Relaxed structures: Ta2NbWAl12

One point defect at a time was put into Ta2NbWAl12: Al vacancy (site 2 of 6); Al vacancy (site 6 of 6); Ta vacancy. The perfect cell has 32 atoms. Its lattice was held, and the atoms relaxed.

A neutral Al vacancy (site 2 of 6) in Ta2NbWAl12 (Pmmm), 32-atom cell, relaxed in PBEsol:
{"group": "Fmmm", "cell": {"a": 7.659, "b": 15.231, "c": 16.904}, "sites": [["Al", "4b", 0, 0, 0.5], ["Al", "8h", 0, 0.2484, 0], ["Al", "16j", 0.25, 0.25, 0.1249], ["Al", "16k", 0.25, 0.1235, 0.25], ["Al", "16m", 0, 0.1225, 0.1218], ["Al", "16m", 0, 0.1239, 0.3749], ["Al", "16n", 0.2454, 0, 0.1216], ["Nb", "8c", 0, 0.25, 0.25], ["Ta", "16o", 0.2469, 0.1254, 0.5], ["W", "8i", 0, 0, 0.2492]]}

A neutral Ta vacancy in Ta2NbWAl12 (Pmmm), 32-atom cell, relaxed in PBEsol:
{"group": "Fmm2", "cell": {"a": 7.659, "b": 16.904, "c": 15.231}, "sites": [["Al", "8c", 0, 0.1246, 0.749], ["Al", "8c", 0, 0.1246, 0.0008], ["Al", "8c", 0, 0.1257, 0.5], ["Al", "8c", 0, 0.1261, 0.2494], ["Al", "8c", 0, 0.2484, 0.3765], ["Al", "8c", 0, 0.2497, 0.1236], ["Al", "8d", 0.2351, 0, 0.4929], ["Al", "8d", 0.2363, 0, 0.2565], ["Al", "16e", 0.2471, 0.1265, 0.876], ["Al", "16e", 0.2497, 0.1241, 0.6242], ["Nb", "8b", 0.25, 0.25, 0.2494], ["Ta", "4a", 0, 0, 0.124], ["Ta", "4a", 0, 0, 0.6251], ["Ta", "4a", 0, 0, 0.8759], ["W", "8b", 0.25, 0.25, 0.0007]]}
